Relaxed structures: ZrTiS2Se2

The amount of P in ZrTiS2Se2 was varied, by putting it in place of one Se atom in cells of 24 and 12 atoms. In each cell the atoms and the lattice relaxed.

P substituting for Se in ZrTiS2Se2 (P-3m1), 12.5% P, relaxed in PBE+D3(BJ) (VASP):
{"group": "P3m1", "cell": {"a": 7.103, "c": 11.49}, "sites": [["P", "1a", 0, 0, 0.8758], ["S", "1a", 0, 0, 0.37], ["S", "1b", "1/3", "2/3", 0.6313], ["S", "3d", 0.3313, 0.1657, 0.6326], ["S", "3d", 0.5005, 0.0011, 0.3708], ["Se", "1b", "1/3", "2/3", 0.1291], ["Se", "3d", 0.3352, 0.1676, 0.1316], ["Se", "3d", 0.5005, 0.001, 0.8658], ["Ti", "1c", "2/3", "1/3", 0.9972], ["Ti", "3d", 0.1626, 0.3253, 0.9964], ["Zr", "1c", "2/3", "1/3", 0.5027], ["Zr", "3d", 0.1666, 0.3332, 0.5008]]}

P substituting for Se in ZrTiS2Se2 (P-3m1), 25% P, relaxed in PBE+D3(BJ) (VASP):
12
Lattice="3.5466 0 0 -1.7733 3.0715 0 0 0 22.7468" pbc="T T T"
Ti 0 0 0.034
Se 0 2.048 1.56
S 1.773 1.024 4.329
Zr 0 0 5.831
S 0 2.048 7.349
P 1.773 1.024 9.857
Ti 0 0 11.234
Se 0 2.048 12.748
S 1.773 1.024 15.464
Zr 0 0 16.973
S 0 2.048 18.476
Se 1.773 1.024 21.252
